Tetragonal HgCN2 from first principles

HgCN2 was modelled from ZnCN2 (I-42d) by replacing Zn by Hg.

Structure relaxed by PBEsol in our DFT code. Also run on that structure: the hybrid HSE06 (our DFT code). Relaxed separately: the machine-learned potential PET-OMat-S.

Computing times, on virtual CPUs of a shared AMD EPYC server
Method | k-points | One run
PBEsol (our DFT code) | 5×5×5 | 40 s on 1 CPU
r2SCAN (our DFT code) | 5×5×5 | 85 s on 1 CPU
MS1 (VASP) | 5×5×5 | not given
HSE06 (our DFT code) | 3×3×3 | 59 s on 2 CPUs
PET-OMat-S | n/a | under 1 s on 1 CPU
One run is the wall time to compute the 16-atom cell from scratch, at fixed geometry with those k-points, plus any analysis of its bands, orbitals and charges, which differs between methods.

Spin-orbit coupling is left out of the properties listed below, though the crystal holds Hg. The formation energy's elemental references include diamond-cubic C.

The crystal is tetragonal (I-42d). Its primitive cell in fractional coordinates:
a, b, c = 7.234, 7.234, 7.234 Å; α, β, γ = 99.46°, 99.46°, 132.15°
C 0.4301 0.125 0.8051
C 0.375 0.5699 0.6949
C 0.3199 0.625 0.1949
C 0.875 0.6801 0.3051
N 0.6087 0.2296 0.7363
N 0.1276 0.3913 0.6209
N 0.4933 0.8724 0.2637
N 0.7704 0.5067 0.3791
N 0.2567 0.0204 0.8791
N 0.9796 0.8587 0.2363
N 0.1413 0.3776 0.1209
N 0.6224 0.7433 0.7637
Hg 0.8464 0.125 0.2214
Hg 0.375 0.1536 0.2786
Hg 0.9036 0.625 0.7786
Hg 0.875 0.0964 0.7214

At 0 K, PBEsol finds a vibration that is very soft or unstable. In PBEsol it is unstable against its elements.

Property | Method and value
Band gap (eV) | PBEsol gives 1.94, HSE06 gives 3.24
Formation energy (eV/atom) | PBEsol gives 0.448, PET-OMat-S gives 0.403
Volume per atom (Å³) | PBEsol gives 16.03, PET-OMat-S gives 17.64
Bulk modulus (GPa) | PBEsol gives 28
Harmonic-mean electron mass (m_e) | PBEsol gives 0.627

In PBEsol the gap is indirect; the valence edge is mainly N p; the conduction edge is mainly Hg s and C p.

A sample of this composition has been made, with a cell that fits P21/c (quoted by Crystallography Open Database, 2016).